Crystal record: TaSn2Pt2Te10 (C2/m)

This crystal was modelled from TaSn2Pt2Se10 (C2/m; itself made from PtSe2 by substitution) by replacing Se by Te.

Method
The geometry is from r2SCAN+D3(BJ) (VASP, 450 eV cutoff) under symmetry constraints. Values from rev-vdW-DF2 (VASP) follow a separate relaxation.

Computing times, on virtual CPUs of a shared Intel Xeon server
Method | k-points | One run
r2SCAN+D3(BJ) (VASP) | 7×5×7 | not given
r2SCAN+D3(BJ) (GPAW) | 7×5×7 | 74 min on 8 CPUs
rev-vdW-DF2 (VASP) | 7×5×7 | not given
SCAN+rVV10 (VASP) | 7×5×7 | not given
One run is the wall time to compute the 15-atom cell from scratch, at fixed geometry with those k-points, plus any analysis of its bands, orbitals and charges, which differs between methods.

A machine-learned potential finds that this structure, once disturbed, distorts and gains at least 11 meV per atom. The density of states is a broadened average over interpolated bands, and can be 20% or more from the value at the Fermi level itself.

Properties
Formation energy (eV/atom): r2SCAN+D3(BJ) gives −0.254, rev-vdW-DF2 gives −0.209
Volume per atom (Å³): r2SCAN+D3(BJ) gives 28.18, rev-vdW-DF2 gives 28.16
Density of states within 0.4 eV of E_F (states/eV per atom): r2SCAN+D3(BJ) gives 0.45, rev-vdW-DF2 gives 0.52

It has no band gap in r2SCAN+D3(BJ), and the states at the Fermi level are mainly Te p and Ta d.

Structure
The crystal is monoclinic, C2/m (No. 12), with a = 35.199 Å, b = 4.034 Å, c = 5.958 Å, β = 91.8°. Its sites are Te 4i (0.3744, 0, 0.223), 4i (0.1586, 0, 0.307), 4i (0.0317, 0, 0.733), 4i (0.5667, 0, 0.259), 4i (0.2273, 0, 0.709); Sn 4i (0.6990, 0, 0.031); Ta 2b (0, 1/2, 0); Pt 4i (0.0975, 0, 0.018).